Relaxed structures: Cd2Zn3STe4

Shear strain was applied to Cd2Zn3STe4 between [1-100] and [11-20]. The strain is the decrease of the right angle between them, in hundredths of a radian. Indices refer to the conventional cell of the ordered crystal (R3m). Only the atoms relaxed in the strained cells.

Cd2Zn3STe4 (R3m), relaxed in PBEsol (VASP):
{"group": "R3m", "cell": {"a": 4.308, "c": 53.25}, "sites": [["Cd", "3a", 0, 0, 0.3042], ["Cd", "3a", 0, 0, 0.498], ["S", "3a", 0, 0, 0.7499], ["Te", "3a", 0, 0, 0.1427], ["Te", "3a", 0, 0, 0.3564], ["Te", "3a", 0, 0, 0.5502], ["Te", "3a", 0, 0, 0.9488], ["Zn", "3a", 0, 0, 0.0937], ["Zn", "3a", 0, 0, 0.7064], ["Zn", "3a", 0, 0, 0.8998]]}

Cd2Zn3STe4 (R3m), +2.25% shear strain between [1-100] and [11-20], relaxed in HSE06 (VASP):
10
Lattice="3.7487 -2.136 0 -0.049 -4.3569 0 -1.2332 2.1643 -17.9487" pbc="T T T"
Te 1.236 -2.178 -16.718
Zn 0.002 0.003 -15.816
S -0.004 -0.002 -13.474
Zn 2.447 -4.373 -12.886
Te 2.466 -4.325 -10.249
Cd 1.233 -2.134 -9.087
Te 1.24 -2.173 -6.276
Zn 0.007 0.009 -5.394
Te 0.003 -0.002 -2.751
Cd 2.469 -4.304 -1.579

Cd2Zn3STe4 (R3m), +2.25% shear strain between [1-100] and [11-20], relaxed in PBEsol (VASP):
10
Lattice="3.7067 -2.1121 0 -0.0485 -4.3081 0 -1.2194 2.1401 -17.7503" pbc="T T T"
Te 1.218 -2.156 -16.524
Zn -0.002 0.002 -15.635
S -0.004 -0.006 -13.318
Zn 2.425 -4.311 -12.761
Te 2.443 -4.275 -10.149
Cd 1.224 -2.108 -8.983
Te 1.222 -2.151 -6.205
Zn 0.003 0.008 -5.338
Te 0.004 -0.005 -2.727
Cd 2.443 -4.258 -1.55

Cd2Zn3STe4 (R3m), +2.25% shear strain between [1-100] and [11-20], relaxed in r2SCAN (VASP):
10
Lattice="3.7365 -2.1291 0 -0.0489 -4.3428 0 -1.2292 2.1573 -17.9079" pbc="T T T"
Te 1.224 -2.172 -16.67
Zn -0.005 0.002 -15.775
S -0.004 -0.01 -13.447
Zn 2.441 -4.367 -12.864
Te 2.454 -4.31 -10.242
Cd 1.225 -2.125 -9.063
Te 1.248 -2.159 -6.258
Zn 0.021 0.018 -5.38
Te 0.001 -0.003 -2.752
Cd 2.458 -4.29 -1.565

Cd2Zn3STe4 (R3m), +4.5% shear strain between [1-100] and [11-20], relaxed in HSE06 (VASP):
10
Lattice="3.7242 -2.0936 0 -0.098 -4.3569 0 -1.2087 2.1502 -17.9487" pbc="T T T"
Te 1.224 -2.17 -16.722
Zn 0.015 0.013 -15.818
S 0.008 -0.003 -13.478
Zn 2.367 -4.409 -12.879
Te 2.417 -4.293 -10.247
Cd 1.208 -2.088 -9.085
Te 1.21 -2.167 -6.276
Zn 0.001 0.019 -5.393
Te 0.006 -0.003 -2.752
Cd 2.423 -4.25 -1.581

Cd2Zn3STe4 (R3m), +4.5% shear strain between [1-100] and [11-20], relaxed in PBEsol (VASP):
10
Lattice="3.6825 -2.0701 0 -0.0969 -4.3081 0 -1.1952 2.1261 -17.7503" pbc="T T T"
Te 1.197 -2.164 -16.525
Zn 0.001 -0.003 -15.636
S -0.004 -0.011 -13.32
Zn 2.358 -4.316 -12.759
Te 2.394 -4.243 -10.149
Cd 1.2 -2.062 -8.983
Te 1.2 -2.143 -6.205
Zn 0.005 0.021 -5.338
Te 0.008 -0.008 -2.726
Cd 2.398 -4.206 -1.55

Cd2Zn3STe4 (R3m), +4.5% shear strain between [1-100] and [11-20], relaxed in r2SCAN (VASP):
10
Lattice="3.7121 -2.0868 0 -0.0977 -4.3428 0 -1.2048 2.1432 -17.9079" pbc="T T T"
Te 1.213 -2.173 -16.672
Zn 0.007 0.003 -15.777
S 0.002 -0.006 -13.45
Zn 2.356 -4.392 -12.856
Te 2.407 -4.273 -10.24
Cd 1.202 -2.073 -9.062
Te 1.219 -2.163 -6.258
Zn 0.015 0.015 -5.381
Te 0.007 0.002 -2.754
Cd 2.415 -4.229 -1.566

Cd2Zn3STe4 (R3m), +6.75% shear strain between [1-100] and [11-20], relaxed in HSE06 (VASP):
10
Lattice="3.6997 -2.0511 0 -0.147 -4.3569 0 -1.1842 2.136 -17.9487" pbc="T T T"
Te 1.216 -2.158 -16.728
Zn 0.029 0.027 -15.827
S 0.017 0.002 -13.489
Zn 2.252 -4.466 -12.862
Te 2.366 -4.269 -10.241
Cd 1.182 -2.05 -9.08
Te 1.189 -2.161 -6.275
Zn 0.003 0.029 -5.392
Te 0.018 0.006 -2.753
Cd 2.386 -4.185 -1.583

Cd2Zn3STe4 (R3m), +6.75% shear strain between [1-100] and [11-20], relaxed in PBEsol (VASP):
10
Lattice="3.6582 -2.0281 0 -0.1454 -4.3081 0 -1.1709 2.1121 -17.7503" pbc="T T T"
Te 1.18 -2.165 -16.528
Zn 0.007 0 -15.638
S -0.001 -0.014 -13.324
Zn 2.278 -4.328 -12.753
Te 2.35 -4.21 -10.147
Cd 1.178 -2.015 -8.981
Te 1.177 -2.139 -6.205
Zn 0.005 0.029 -5.337
Te 0.012 -0.011 -2.727
Cd 2.353 -4.154 -1.55

Cd2Zn3STe4 (R3m), +6.75% shear strain between [1-100] and [11-20], relaxed in r2SCAN (VASP):
10
Lattice="3.6877 -2.0445 0 -0.1466 -4.3428 0 -1.1804 2.1291 -17.9079" pbc="T T T"
Te 1.214 -2.162 -16.677
Zn 0.033 0.016 -15.782
S 0.008 0.004 -13.459
Zn 2.242 -4.436 -12.844
Te 2.358 -4.243 -10.237
Cd 1.177 -2.029 -9.059
Te 1.19 -2.165 -6.258
Zn 0.009 0.017 -5.379
Te 0.016 0.006 -2.754
Cd 2.375 -4.169 -1.568
